Orthorhombic LaCdCr3O7 from first principles

The starting structure is that of CaLaAl3O7 (Cmm2), with Al replaced by Cr, and Ca replaced by Cd.

VASP relaxed the atoms and the lattice in PBE+U, with PBE PAW potentials (O, Cr_pv, Cd, La), a 520 eV cutoff, Gaussian smearing of 0.05 eV, U = 3.7 eV on Cr d and 3×3×4 k-points along the computed cell's own vectors. r2SCAN was run once at that geometry, with no U, from the same starting spins. Its potential for Cr has the 3p shell in the core. The spins are collinear and spin–orbit coupling is left out, so no moment has an orbital part. An atom's moment is the part within a sphere round it, so the atoms' moments needn't add up to the cell's. In a test, such moments on V to Ni lay typically 0.2 to 0.4 μB from measured ordered moments. In a test, a search of spin orders like the one below ended with antiparallel spins for three in four known antiferromagnets, and with parallel ones for seven in eight ferromagnets.

Computing times, on virtual CPUs of a shared Intel Xeon server
Method | k-points | Work | Runs | Total CPU time
PBE+U (VASP) | 3×3×4 | 1 cell of 24 atoms, relaxed | 7 | 3.3 h
r2SCAN (VASP) | 3×3×4 | 1 cell of 24 atoms, fixed geometry | 1 | 62 min
A total includes any relaxation, mostly from another method's geometry, and further runs for band edges, spin states, other properties or references, whose cells and meshes can differ.

A machine-learned potential finds that the relaxed structure, once disturbed, distorts and gains about 164 meV per atom or more. The PBE+U formation energy is against the pure elements, each relaxed by the same method but with no U on Cr. It includes the fitted corrections of Wang et al. (2021) that the Materials Project uses: −0.687 eV for each O and −1.999 eV for each Cr. In a test on known compounds, such values lay typically 0.05 eV per atom from measured enthalpies, and over 0.18 in one case of ten. It doesn't show whether the crystal is stable against other compounds.

Property | Method and value
Net spin moment of the 24-atom cell | PBE+U gives 18.00 μB, r2SCAN gives 18.00 μB
Formation energy | PBE+U gives −2.172 eV/atom
Volume | PBE+U gives 14.20 Å³ per atom

In PBE+U the state given has parallel spins, and a gap at the computed k-points. Its spins started with sizes of 4 μB on Cr. The crystal was first relaxed from a start with parallel spins, and two other patterns of signs were then tried at that geometry. The first state is the one given. The nearest other had antiparallel spins that cancel, and lay 48 meV per atom of Cr above it. An order that wasn't tried may lie lower. The relaxation kept the symmetry of the atoms and their starting spins. Any distortions of under 0.02 Å were then averaged out.

The crystal is orthorhombic (Cmm2). Its 24-atom cell in fractional coordinates:
a, b, c = 7.84, 7.84, 5.547 Å; α, β, γ = 90°, 90°, 92.28°
O 0.867 0.867 0.3039
O 0.3447 0.6553 0.7184
O 0.133 0.133 0.3039
O 0.6553 0.3447 0.7184
O 0.914 0.6645 0.7539
O 0.4156 0.8421 0.2143
O 0.086 0.3355 0.7539
O 0.5844 0.1579 0.2143
O 0.8421 0.4156 0.2143
O 0.3355 0.086 0.7539
O 0.1579 0.5844 0.2143
O 0.6645 0.914 0.7539
O 0.5 0.5 0.2702
O 0 0 0.8112
Cr 0.8462 0.8462 0.9699
Cr 0.3645 0.6355 0.0462
Cr 0.1538 0.1538 0.9699
Cr 0.6355 0.3645 0.0462
Cr 0 0.5 0.9775
Cr 0.5 0 0.9775
Cd 0.668 0.668 0.5092
Cd 0.332 0.332 0.5092
La 0.1646 0.8354 0.4979
La 0.8354 0.1646 0.4979

Spin moments in μB, in the same order of atoms:
PBE+U: −0.02 −0.02 −0.02 −0.02 −0.01 −0.04 −0.01 −0.04 −0.04 −0.01 −0.04 −0.01 0.00 −0.05 2.89 2.82 2.89 2.82 2.93 2.93 0.04 0.04 0.04 0.04
r2SCAN: 0.01 0.02 0.01 0.02 0.02 0.00 0.02 0.00 0.00 0.02 0.00 0.02 0.02 −0.01 2.80 2.69 2.80 2.69 2.86 2.86 0.04 0.04 0.04 0.04